Orthorhombic VCoP from first principles

The starting structure is Materials Project mp-1101982.

Method
VASP relaxed the atoms and the lattice in PBE, with PBE PAW potentials (P, V_pv, Co), a 520 eV cutoff, Gaussian smearing of 0.1 eV and 5×8×4 k-points along the computed cell's own vectors. The spins are collinear and spin–orbit coupling is left out, so no moment has an orbital part. An atom's moment is the part within a sphere round it, so the atoms' moments needn't add up to the cell's. In a test, a search of spin orders like the one below ended with antiparallel spins for three in four known antiferromagnets, and with parallel ones for seven in eight ferromagnets.

Computing times, on virtual CPUs of a shared Intel Xeon server
Method | k-points | Work | Runs | Total CPU time
PBE (VASP) | 5×8×4 | 1 cell of 12 atoms, relaxed | 5 | 6.2 h
A total includes any relaxation, mostly from another method's geometry, and further runs for band edges, spin states, other properties or references, whose cells and meshes can differ.

The PBE formation energy is against the pure elements, each relaxed by the same method, and has no fitted corrections. In a test on known compounds, such values lay typically 0.05 eV per atom from measured enthalpies, and over 0.18 in one case of ten. It doesn't show whether the crystal is stable against other compounds.

Structure
The crystal is orthorhombic (Pnma). Its 12-atom cell in fractional coordinates:
a, b, c = 5.857, 3.507, 6.684 Å; α, β, γ = 90°, 90°, 90°
P 0.2339 0.25 0.1245
P 0.7339 0.25 0.3755
P 0.7661 0.75 0.8755
P 0.2661 0.75 0.6245
V 0.9711 0.25 0.6694
V 0.4711 0.25 0.8306
V 0.0289 0.75 0.3306
V 0.5289 0.75 0.1694
Co 0.8573 0.25 0.0616
Co 0.3573 0.25 0.4384
Co 0.1427 0.75 0.9384
Co 0.6427 0.75 0.5616

Spin moments in μB, in the same order of atoms:
PBE: 0.00 0.00 0.00 0.00 0.19 0.19 0.19 0.19 0.08 0.08 0.08 0.08

Results
Net spin moment of the 12-atom cell: PBE gives 1.15 μB
Formation energy: PBE gives −0.847 eV/atom
Volume: PBE gives 11.44 Å³ per atom

In PBE the state given has parallel spins, and no gap or one of under 0.1 eV. Its spins started with sizes of 2.5 μB on V and 2.5 μB on Co. The crystal was first relaxed from a start with parallel spins, and two other patterns of signs were then tried at that geometry. The first state is the one given. The nearest other had antiparallel spins that cancel, and lay within 1 meV per atom of Co or V of it, above or below. So small a difference leaves the true order open. The relaxation kept the symmetry of the atoms and their starting spins. Any distortions of under 0.02 Å were then averaged out.